Relaxed structures: Sn6S2SeTe3

In Sn6S2SeTe3, one Te atom in 9 (site 2 of 2) was replaced by P, Br or Po. All runs used one cell of 36 atoms, in which the atoms and the lattice relaxed.

Sn6S2SeTe3 (C2/m), relaxed in PBEsol:
{"group": "C2/m", "cell": {"a": 7.438, "b": 12.841, "c": 7.378, "beta": 109.78}, "sites": [["S", "4h", 0, 0.167, 0.5], ["Se", "2d", 0, 0.5, 0.5], ["Sn", "4i", 0.235, 0, 0.7248], ["Sn", "8j", 0.2453, 0.33, 0.7273], ["Te", "2a", 0, 0, 0], ["Te", "4g", 0, 0.3363, 0]]}

Sn6S2SeTe3 (C2/m), relaxed in r2SCAN+rVV10 (doubtful: the cell's symmetry or starting geometry may have kept it from a lower structure):
{"group": "C2/m", "cell": {"a": 7.483, "b": 12.927, "c": 7.423, "beta": 109.83}, "sites": [["S", "4h", 0, 0.1675, 0.5], ["Se", "2d", 0, 0.5, 0.5], ["Sn", "4i", 0.2355, 0, 0.7263], ["Sn", "8j", 0.2454, 0.3302, 0.7277], ["Te", "2a", 0, 0, 0], ["Te", "4g", 0, 0.3359, 0]]}

Sn6S2SeTe3 (C2/m), relaxed in revPBE0:
{"group": "C2/m", "cell": {"a": 7.557, "b": 13.208, "c": 7.528, "beta": 109.98}, "sites": [["S", "4h", 0, 0.1776, 0.5], ["Se", "2d", 0, 0.5, 0.5], ["Sn", "4i", 0.2415, 0, 0.7394], ["Sn", "8j", 0.2442, 0.3302, 0.7227], ["Te", "2a", 0, 0, 0], ["Te", "4g", 0, 0.3384, 0]]}

P substituting for Te (site 2 of 2) in Sn6S2SeTe3 (C2/m), 1 in 9, relaxed in r2SCAN (doubtful: the cells may differ in a second way, such as a distortion that only some of them made, so their differences needn't come from the stated change):
36
Lattice="-1.1719 -6.6577 -6.9068 -1.1719 6.6577 -6.9068 10.0737 0 -7.0267" pbc="T T T"
Sn 5.252 -0.167 -18.872
S 6.442 -1.989 -17.367
Sn 7.631 -0.167 -15.862
Sn 7.605 4.247 -15.765
Te 8.885 -6.538 -13.958
Te 5.18 -4.381 -13.959
P 1.405 -2.165 -13.853
Te 8.906 -2.105 -13.893
Te 5.17 0.119 -13.868
Te 8.875 2.277 -13.868
Sn 2.543 -0.33 -12.204
Sn 6.45 -2.41 -12.061
Sn -0.84 -2.336 -12.117
Sn 2.523 -4.41 -12.041
Sn -1.119 2.118 -11.959
Sn 6.434 2.167 -12.036
Sn 2.552 4.321 -11.916
S 7.613 -4.3 -10.46
S 0.284 -4.182 -10.482
Se 7.613 0.123 -10.46
Se 3.831 -6.512 -10.431
S 3.756 -2.087 -10.417
Se 0.15 0.145 -10.369
S 3.697 2.475 -10.318
Sn 1.429 -2.337 -8.884
Sn 5.005 -0.138 -8.914
Sn 8.792 2.167 -8.884
Sn 5.101 -4.54 -8.841
Sn 1.458 2.247 -8.759
Sn 4.822 4.322 -8.683
Sn 1.438 6.328 -8.596
Te 6.32 -2.105 -7.027
Te 2.577 -4.386 -6.947
Te 2.577 0.123 -6.947
Sn 0.148 -0.138 -4.98
S 1.397 -2.087 -3.476

P substituting for Te (site 2 of 2) in Sn6S2SeTe3 (C2/m), 1 in 9, relaxed in PBEsol:
36
Lattice="-1.1859 -6.4166 -6.8541 -1.1859 6.4166 -6.8541 9.8733 0 -6.9187" pbc="T T T"
Sn 5.08 -0.056 -18.682
S 6.251 -2.127 -17.189
Sn 7.422 -0.056 -15.696
Te 8.676 -6.384 -13.781
Te 8.679 2.098 -13.756
P 1.315 -2.136 -13.73
Te 5.012 0.032 -13.743
Te 1.315 2.116 -13.73
Sn 2.453 -0.229 -12.055
Sn 2.429 -4.127 -11.995
Sn -0.953 -2.182 -12.002
Sn 6.199 -2.185 -11.908
Sn -1.166 2.165 -11.81
Sn 6.173 2.236 -11.837
Sn 2.519 4.213 -11.827
Se 3.71 -6.36 -10.343
S 0.085 -4.25 -10.307
S 7.437 -4.258 -10.335
S 3.725 -2.142 -10.335
Se 7.437 0.021 -10.335
Se 0.105 0.056 -10.263
S 3.73 2.166 -10.299
S 0.091 4.275 -10.271
Sn 4.981 -4.252 -8.796
Sn 1.296 -2.204 -8.778
Sn 8.676 -2.185 -8.762
Sn 4.882 0.023 -8.83
Sn 8.701 2.236 -8.833
Sn 1.386 2.289 -8.61
Sn 4.768 4.235 -8.603
Sn 1.362 6.188 -8.551
Te 6.172 -2.077 -6.916
Te 2.5 -0.014 -6.876
Te 6.195 2.098 -6.914
Te -1.171 -2.077 -6.836
Sn 0.119 0.023 -4.922

P substituting for Te (site 2 of 2) in Sn6S2SeTe3 (C2/m), 1 in 9, relaxed in r2SCAN+rVV10 (doubtful: the cells may differ in a second way, such as a distortion that only some of them made, so their differences needn't come from the stated change):
36
Lattice="-1.1888 -6.5342 -6.8746 -1.1888 6.5342 -6.8746 9.9633 0 -6.9506" pbc="T T T"
Sn 5.136 -0.131 -18.755
S 6.321 -2.025 -17.25
Sn 7.507 -0.131 -15.745
Sn 7.526 4.227 -15.669
Te 8.763 -6.439 -13.849
P 1.34 -2.156 -13.775
Te 5.068 0.095 -13.776
Te 8.762 2.202 -13.788
Sn 2.475 -0.308 -12.122
Sn 2.465 -4.298 -11.999
Sn -0.921 -2.278 -12.043
Sn 6.306 -2.307 -11.956
Sn -1.161 2.121 -11.878
Sn 6.279 2.187 -11.918
Sn 2.521 4.246 -11.858
Se 3.762 -6.417 -10.377
S 0.155 -4.174 -10.381
S 7.51 -4.249 -10.375
S 3.723 -2.09 -10.359
Se 7.51 0.101 -10.375
Se 0.106 0.117 -10.298
S 3.713 2.361 -10.293
Sn 4.939 -0.077 -8.852
Sn 5.03 -4.413 -8.796
Sn 1.347 -2.288 -8.816
Sn 8.742 2.187 -8.832
Sn 1.404 2.236 -8.675
Sn 4.789 4.257 -8.632
Sn 1.393 6.226 -8.552
Te 6.237 -2.08 -6.957
Te 6.258 2.202 -6.962
Te 2.529 -4.33 -6.9
Te 2.529 0.069 -6.9
Te -1.18 -2.08 -6.843
Sn 0.118 -0.077 -4.948
S 1.334 -2.09 -3.441

P substituting for Te (site 2 of 2) in Sn6S2SeTe3 (C2/m), 1 in 9, relaxed in HSE06:
36
Lattice="-1.1753 -6.6129 -6.9203 -1.1753 6.6129 -6.9203 10.0347 0 -7.0288" pbc="T T T"
Sn 5.219 -0.167 -18.897
S 6.403 -2.002 -17.391
Sn 7.588 -0.167 -15.886
Sn 7.577 4.237 -15.779
Te 8.843 -6.495 -13.973
Te 5.149 -4.365 -13.974
P 1.386 -2.16 -13.877
Te 5.139 0.118 -13.889
Te 8.833 2.248 -13.888
Sn 2.521 -0.322 -12.23
Sn 2.502 -4.372 -12.069
Sn 6.405 -2.376 -12.083
Sn -0.863 -2.317 -12.137
Sn 6.395 2.168 -12.055
Sn -1.125 2.113 -11.976
Sn 2.541 4.292 -11.921
Se 3.807 -6.478 -10.452
S 7.579 -4.271 -10.471
S 0.251 -4.173 -10.499
Se 7.579 0.118 -10.471
S 3.748 -2.079 -10.427
Se 0.141 0.135 -10.381
S 3.697 2.44 -10.334
Sn 5.072 -4.5 -8.857
Sn 1.406 -2.321 -8.912
Sn 4.982 -0.118 -8.923
Sn 8.762 2.168 -8.886
Sn 1.446 2.241 -8.764
Sn 4.81 4.296 -8.696
Sn 1.426 6.291 -8.604
Te 2.561 -4.363 -6.956
Te 6.288 -2.091 -7.032
Te 2.561 0.105 -6.956
Te -1.165 -2.091 -6.881
Sn 0.14 -0.118 -4.99
S 1.375 -2.079 -3.486

Br substituting for Te (site 2 of 2) in Sn6S2SeTe3 (C2/m), 1 in 9, relaxed in r2SCAN (doubtful: the cells may differ in a second way, such as a distortion that only some of them made, so their differences needn't come from the stated change):
36
Lattice="-1.2399 -6.6188 -6.9966 -1.2399 6.6188 -6.9966 10.2165 0 -7.0442" pbc="T T T"
S 6.447 2.155 -17.531
Sn 7.654 0.172 -15.942
Te 5.236 -0.139 -14.133
Br 1.339 -2.193 -14.009
Te 1.339 2.168 -14.009
Te 5.11 4.365 -13.866
Te 8.898 6.48 -13.933
Sn 6.48 -6.447 -12.124
Sn 6.426 -2.195 -12.129
Sn 2.649 0.151 -12.11
Sn 6.373 2.228 -12.099
Sn 2.746 -4.226 -11.978
Sn -1.369 -2.164 -12.044
S 4.157 -2.376 -10.571
S 4.088 1.876 -10.62
Se 7.687 -0.173 -10.535
Se 0.209 0.103 -10.491
S 7.687 4.142 -10.535
S -0.239 4.243 -10.451
Sn 9.001 2.228 -8.97
Sn 1.172 2.393 -9.044
Sn 5.287 4.455 -8.977
Sn 5.194 -4.26 -8.893
Sn 8.949 -2.195 -8.94
Sn 5.111 0.053 -8.935
Sn 1.29 -2.042 -8.845
Te -1.192 -2.254 -7.156
Te 2.579 -0.07 -7.013
Te -1.131 2.129 -7.023
Te 6.288 2.129 -7.002
Sn 3.868 -2.042 -5.18
Sn -0.036 -4.26 -5.132
Sn 0.047 0.053 -5.09
Se 4.949 0.103 -3.534
S 1.07 1.876 -3.405
Sn 2.509 0.151 -1.915

Br substituting for Te (site 2 of 2) in Sn6S2SeTe3 (C2/m), 1 in 9, relaxed in PBEsol:
36
Lattice="-1.2149 -6.3971 -7.0007 -1.2149 6.3971 -7.0007 9.9056 0 -7.0297" pbc="T T T"
Sn 5.037 0.035 -19.114
Sn 7.423 0.035 -15.938
Te 8.684 -2.097 -14.054
Te 4.978 -0.02 -14.05
Br 1.277 -2.095 -14.011
Te -2.424 -0.02 -13.972
Te 1.277 2.085 -14.011
Sn 2.499 -4.238 -12.064
Sn 6.196 -2.177 -12.104
Sn 6.187 2.137 -12.143
Sn -1.227 2.2 -12.098
Sn 2.471 4.225 -12.132
Sn -1.298 -2.166 -12.041
Sn 2.59 0.032 -12.045
S 3.723 2.041 -10.575
Se 3.708 -6.33 -10.547
S 7.445 -4.235 -10.525
S 3.766 -2.134 -10.496
Se 7.445 -0.019 -10.525
Se 0.062 0.067 -10.474
S 7.445 4.262 -10.525
Sn 1.27 2.159 -8.957
Sn 5.067 4.231 -8.98
Sn 4.996 -4.197 -8.923
Sn 1.298 -2.172 -8.89
Sn 8.694 -2.177 -8.947
Sn 4.929 -0.023 -8.94
Sn 8.703 2.137 -8.907
Te 6.205 -2.097 -6.996
Te 2.492 0.007 -7.01
Te -1.197 2.114 -6.986
Te 6.181 2.114 -7.035
Sn 0.055 -0.023 -5.081
S 1.218 -2.134 -3.524
S 1.261 2.041 -3.446
Sn 2.394 0.032 -1.976

Br substituting for Te (site 2 of 2) in Sn6S2SeTe3 (C2/m), 1 in 9, relaxed in r2SCAN+rVV10 (doubtful: the cells may differ in a second way, such as a distortion that only some of them made, so their differences needn't come from the stated change):
36
Lattice="-1.233 -6.4948 -7.0054 -1.233 6.4948 -7.0054 10.0502 0 -7.0336" pbc="T T T"
Sn 5.11 0.104 -19.134
S 6.32 2.15 -17.537
Sn 7.531 0.104 -15.94
Te 5.087 -0.078 -14.098
Br 1.295 -2.163 -14.02
Te 1.295 2.114 -14.02
Te 8.786 6.417 -13.971
Te 5.036 4.313 -13.929
Sn 6.276 -2.17 -12.103
Sn -1.333 -2.145 -12.065
Sn 2.614 0.082 -12.093
Sn 6.273 2.197 -12.124
Sn 2.612 -4.208 -12.018
S 3.973 -2.261 -10.555
S 3.916 1.905 -10.617
Se 3.706 -6.41 -10.548
Se 7.553 -0.105 -10.532
Se 0.118 0.085 -10.487
S -0.15 4.234 -10.48
S 7.553 4.193 -10.532
Sn 8.83 -2.17 -8.96
Sn 1.212 2.286 -9.017
Sn 5.156 4.35 -8.97
Sn 5.081 -4.219 -8.915
Sn 5.012 0.038 -8.938
Sn 8.833 2.197 -8.939
Sn 1.269 -2.089 -8.841
Te -1.212 -2.182 -7.105
Te 2.528 -0.031 -7.015
Te -1.157 2.118 -7.017
Te 6.214 2.118 -7.012
Sn 3.787 -2.089 -5.189
Sn -0.025 -4.219 -5.115
Sn 0.044 0.038 -5.092
S 1.14 1.905 -3.413
Sn 2.442 0.082 -1.937

Br substituting for Te (site 2 of 2) in Sn6S2SeTe3 (C2/m), 1 in 9, relaxed in HSE06:
36
Lattice="-1.1928 -6.6239 -7.048 -1.1928 6.6239 -7.048 10.1114 0 -7.1459" pbc="T T T"
S 6.438 2.121 -17.702
Sn 7.622 0.166 -16.098
Te 5.196 -0.123 -14.214
Te 1.382 2.155 -14.129
Te 8.873 6.5 -14.141
Te 5.109 4.375 -14.038
Sn 6.447 -6.458 -12.257
Sn -1.302 -2.151 -12.16
Sn 6.377 -2.187 -12.238
Sn 2.669 0.149 -12.216
Sn 6.31 2.269 -12.214
Sn 2.777 -4.29 -12.129
S 4.088 -2.401 -10.682
Se 7.631 -0.163 -10.654
S 3.983 1.923 -10.708
S 7.631 4.231 -10.654
Se 0.176 0.077 -10.555
S -0.13 4.223 -10.527
Sn 8.885 -2.187 -9.069
Sn 1.181 2.334 -9.081
Sn 8.952 2.269 -9.093
Sn 5.151 -4.273 -9.002
Sn 5.069 0.068 -9.035
Sn 5.26 4.473 -9.05
Sn 1.308 -2.065 -8.907
Te -1.152 -2.249 -7.171
Te 2.575 -0.081 -7.081
Te 6.277 2.13 -7.131
Br 2.575 4.406 -7.081
Te -1.126 2.13 -7.03
Sn 3.842 -2.065 -5.254
Sn -0.001 -4.273 -5.159
Sn 0.082 0.068 -5.126
Se 4.974 0.077 -3.607
S 1.167 1.923 -3.454
Sn 2.482 0.149 -1.945

Po substituting for Te (site 2 of 2) in Sn6S2SeTe3 (C2/m), 1 in 9, relaxed in r2SCAN (doubtful: the cell's symmetry or starting geometry may have kept it from a lower structure):
36
Lattice="-1.2411 -6.5054 -7.0322 -1.2411 6.5054 -7.0322 10.0668 0 -7.0524" pbc="T T T"
Sn 5.114 0.014 -19.192
Sn 7.527 0.014 -16.003
Po 1.287 -2.129 -14.071
Te 5.058 -0.005 -14.072
Te 1.287 2.134 -14.071
Sn 2.572 -4.312 -12.161
Sn 6.276 -2.206 -12.153
Sn -1.255 2.218 -12.156
Sn 6.264 2.199 -12.151
Sn 2.536 4.302 -12.167
Sn -1.287 -2.209 -12.127
Sn 2.619 0.041 -12.126
S 7.562 -4.324 -10.565
S 3.841 -2.182 -10.553
Se 7.562 -0.006 -10.565
S 3.852 2.18 -10.586
S 7.562 4.313 -10.565
Se 3.813 6.49 -10.56
Se 0.003 -0.015 -10.55
Sn 5.071 -4.288 -8.954
Sn 8.847 -2.206 -8.977
Sn 5.008 -0.011 -8.955
Sn 8.859 2.199 -8.98
Sn 5.102 4.296 -8.983
Sn 1.279 -2.203 -8.943
Sn 1.243 2.194 -8.949
Te -1.237 2.13 -7.052
Te -1.236 -2.138 -7.043
Te 6.292 -2.138 -7.035
Te 2.528 -0.003 -7.039
Te 6.293 2.13 -7.026
Sn 0.049 -0.011 -5.123
S 1.215 -2.182 -3.525
S 1.205 2.18 -3.491
Sn 2.437 0.041 -1.951
Te -0.002 -0.005 -0.006

Po substituting for Te (site 2 of 2) in Sn6S2SeTe3 (C2/m), 1 in 9, relaxed in PBEsol:
36
Lattice="-1.2275 -6.4312 -6.9404 -1.2275 6.4312 -6.9404 9.9435 0 -6.958" pbc="T T T"
Sn 5.052 0.009 -18.929
Sn 7.429 0.009 -15.803
Po 1.269 -2.097 -13.887
Te 4.993 -0.003 -13.888
Te 1.269 2.104 -13.887
Sn 2.503 -4.262 -11.972
Sn -1.273 -2.192 -11.963
Sn 6.207 -2.187 -11.995
Sn -1.243 2.188 -11.994
Sn 6.208 2.177 -12.008
Sn 2.481 4.247 -11.999
Sn 2.581 0.029 -11.946
S 0.002 -4.276 -10.412
S 7.468 -4.281 -10.425
S 3.759 -2.149 -10.405
Se 0.008 -0.01 -10.415
Se 7.468 -0.003 -10.425
S 3.763 2.155 -10.421
S 7.468 4.281 -10.425
Se 3.757 6.421 -10.418
Sn 8.728 -2.187 -8.855
Sn 4.939 -0.004 -8.853
Sn 1.262 2.17 -8.861
Sn 5.038 4.239 -8.87
Sn 5.008 -4.244 -8.839
Sn 1.284 -2.184 -8.834
Sn 8.728 2.177 -8.843
Te -1.229 -2.107 -6.944
Te 6.221 -2.107 -6.949
Te 2.496 0.001 -6.946
Te -1.228 2.105 -6.947
Te 6.221 2.105 -6.945
Sn 0.053 -0.004 -5.039
S 1.234 -2.149 -3.487
Sn 2.411 0.029 -1.947
Te -0.001 -0.003 -0.004

Po substituting for Te (site 2 of 2) in Sn6S2SeTe3 (C2/m), 1 in 9, relaxed in r2SCAN+rVV10 (doubtful: the cell's symmetry or starting geometry may have kept it from a lower structure):
36
Lattice="-1.2351 -6.4749 -6.9896 -1.2351 6.4749 -6.9896 10.0237 0 -7.0106" pbc="T T T"
Sn 5.103 0.024 -19.072
S 6.295 2.152 -17.491
Sn 7.486 0.024 -15.911
Po 1.283 -2.123 -13.986
Te 5.038 -0.012 -13.987
Te 1.283 2.115 -13.986
Te 8.786 6.463 -14.006
Sn 2.588 -4.283 -12.094
Sn -1.283 -2.189 -12.062
Sn 6.236 -2.183 -12.071
Sn -1.251 2.219 -12.085
Sn 6.223 2.198 -12.061
Sn 2.547 4.292 -12.102
Sn 2.602 0.053 -12.046
S 3.853 -2.183 -10.505
Se 0.008 -0.026 -10.489
Se 7.53 -0.014 -10.502
S 3.868 2.152 -10.532
S 7.53 4.273 -10.502
Se 3.793 6.448 -10.493
Sn 5.051 -4.255 -8.898
Sn 1.254 -2.183 -8.881
Sn 8.823 -2.183 -8.932
Sn 4.986 0 -8.901
Sn 1.213 2.192 -8.888
Sn 8.837 2.198 -8.942
Sn 5.083 4.285 -8.921
Te -1.224 -2.133 -7.008
Te 6.26 -2.133 -6.986
Te 2.518 -0.01 -6.997
Te -1.228 2.112 -7.02
Te 6.263 2.112 -6.973
Sn 0.05 0 -5.092
S 1.182 -2.183 -3.488
S 1.168 2.152 -3.461
Sn 2.434 0.053 -1.947
